Relaxed structures: Pt6AuGa

In Pt6AuGa, one Au atom in 4 was replaced by Li, Ag or Hg. All runs used one cell of 32 atoms, in which the atoms and the lattice relaxed.

Li substituting for Au in Pt6AuGa (P4/mmm), 1 in 4, relaxed in r2SCAN:
{"group": "I4/mmm", "cell": {"a": 7.882, "c": 15.655}, "sites": [["Au", "2b", 0, 0, 0.5], ["Au", "4c", 0, 0.5, 0], ["Ga", "4d", 0, 0.5, 0.25], ["Ga", "4e", 0, 0, 0.2512], ["Li", "2a", 0, 0, 0], ["Pt", "8f", 0.25, 0.25, 0.25], ["Pt", "8h", 0.2458, 0.2458, 0], ["Pt", "16n", 0, 0.2449, 0.1277], ["Pt", "16n", 0, 0.2526, 0.3702]]}

Li substituting for Au in Pt6AuGa (P4/mmm), 1 in 4, relaxed in PBEsol:
{"group": "I4/mmm", "cell": {"a": 7.836, "c": 15.584}, "sites": [["Au", "2a", 0, 0, 0], ["Au", "4c", 0, 0.5, 0], ["Ga", "4d", 0, 0.5, 0.25], ["Ga", "4e", 0, 0, 0.2492], ["Li", "2b", 0, 0, 0.5], ["Pt", "8f", 0.25, 0.25, 0.25], ["Pt", "8h", 0.246, 0.246, 0.5], ["Pt", "16n", 0, 0.2454, 0.3726], ["Pt", "16n", 0, 0.2522, 0.1292]]}

Ag substituting for Au in Pt6AuGa (P4/mmm), 1 in 4, relaxed in r2SCAN:
{"group": "I4/mmm", "cell": {"a": 7.897, "c": 15.749}, "sites": [["Ag", "2a", 0, 0, 0], ["Au", "2b", 0, 0, 0.5], ["Au", "4c", 0, 0.5, 0], ["Ga", "4d", 0, 0.5, 0.25], ["Ga", "4e", 0, 0, 0.2497], ["Pt", "8f", 0.25, 0.25, 0.25], ["Pt", "8h", 0.2499, 0.2499, 0], ["Pt", "16n", 0, 0.2495, 0.1299], ["Pt", "16n", 0, 0.2506, 0.3698]]}

Ag substituting for Au in Pt6AuGa (P4/mmm), 1 in 4, relaxed in PBEsol:
{"group": "I4/mmm", "cell": {"a": 7.851, "c": 15.67}, "sites": [["Ag", "2b", 0, 0, 0.5], ["Au", "2a", 0, 0, 0], ["Au", "4c", 0, 0.5, 0], ["Ga", "4d", 0, 0.5, 0.25], ["Ga", "4e", 0, 0, 0.2502], ["Pt", "8f", 0.25, 0.25, 0.25], ["Pt", "8h", 0.2498, 0.2498, 0.5], ["Pt", "16n", 0, 0.2496, 0.3707], ["Pt", "16n", 0, 0.2505, 0.1296]]}

Hg substituting for Au in Pt6AuGa (P4/mmm), 1 in 4, relaxed in r2SCAN:
{"group": "I4/mmm", "cell": {"a": 7.894, "c": 15.861}, "sites": [["Au", "2a", 0, 0, 0], ["Au", "4c", 0, 0.5, 0], ["Ga", "4d", 0, 0.5, 0.25], ["Ga", "4e", 0, 0, 0.2503], ["Hg", "2b", 0, 0, 0.5], ["Pt", "8f", 0.25, 0.25, 0.25], ["Pt", "8h", 0.2489, 0.2489, 0], ["Pt", "16n", 0, 0.2496, 0.1305], ["Pt", "16n", 0, 0.2514, 0.3689]]}

Hg substituting for Au in Pt6AuGa (P4/mmm), 1 in 4, relaxed in PBEsol:
{"group": "I4/mmm", "cell": {"a": 7.851, "c": 15.767}, "sites": [["Au", "2b", 0, 0, 0.5], ["Au", "4c", 0, 0.5, 0], ["Ga", "4d", 0, 0.5, 0.25], ["Ga", "4e", 0, 0, 0.2496], ["Hg", "2a", 0, 0, 0], ["Pt", "8f", 0.25, 0.25, 0.25], ["Pt", "8h", 0.2488, 0.2488, 0.5], ["Pt", "16n", 0, 0.2496, 0.3701], ["Pt", "16n", 0, 0.2514, 0.1304]]}
